Crystal record: SnTiO3 (P4mm)

This crystal was built from PbTiO3 (Pmmm) by relaxing it anew from a structure of space group P4mm, then replacing Pb by Sn.

VASP relaxed the cell in PBEsol, with PBE PAW potentials (O, Ti_sv, Sn_d), a 520 eV cutoff, Gaussian smearing of 0.02 eV. That geometry also served for the hybrid HSE06 (VASP), PBEsol+U (Quantum ESPRESSO; U = 2 eV on Ti 3d with ortho-atomic projectors) and r2SCAN (GPAW).

Computing times, on virtual CPUs of a shared server
Method | k-points | One run
PBEsol (VASP) | 6×6×6 | not given
PBEsol+U (Quantum ESPRESSO) | 6×6×6 | 97 s on 1 CPU
r2SCAN (GPAW) | 6×6×6 | not given
HSE06 (VASP) | 4×4×3 | not given
One run is the wall time to compute the 5-atom cell from scratch, at fixed geometry with those k-points, plus any analysis of its bands, orbitals and charges, which differs between methods.

A static permittivity above about 25 can be sensitive to the pseudopotential for Ti. Programs then differ by 10 to 40%, and two that agree can share an error.

{"space_group": "P4mm (No. 99)", "abc_angstrom": [3.795, 3.795, 4.489], "angles": [90, 90, 90], "sites": [["O", "2c", 0, 0.5, 0.4745], ["O", "1b", 0.5, 0.5, 0.9815], ["Ti", "1b", 0.5, 0.5, 0.5966], ["Sn", "1a", 0, 0, 0.1631]]}

Ti has 5 O at 1.73 to 1.97 Å; Sn has 4 O at 2.36 Å.

At 0 K, PBEsol finds no imaginary vibration at the zone centre.

Property | Method and value
Band gap (eV) | PBEsol gives 0.88, HSE06 gives 1.99, PBEsol+U gives 1.23, r2SCAN gives 1.17
Formation energy (eV/atom) | PBEsol gives −2.392
Volume per atom (Å³) | PBEsol gives 12.93
Mean static permittivity | PBEsol gives 66.8
Bulk modulus (GPa) | PBEsol gives 77
Harmonic-mean hole mass (m_e) | PBEsol gives 0.46, PBEsol+U gives 0.46, r2SCAN gives 0.48

In PBEsol the gap is indirect; the valence edge is mainly O p and Sn s; the conduction edge is mainly Ti d. The machine-learned potential MACE-MPA-0 has no result, as it relaxes the parent to another structure.

A sample of this composition has been made, with a cell that fits R-3 (Diehl, 2020).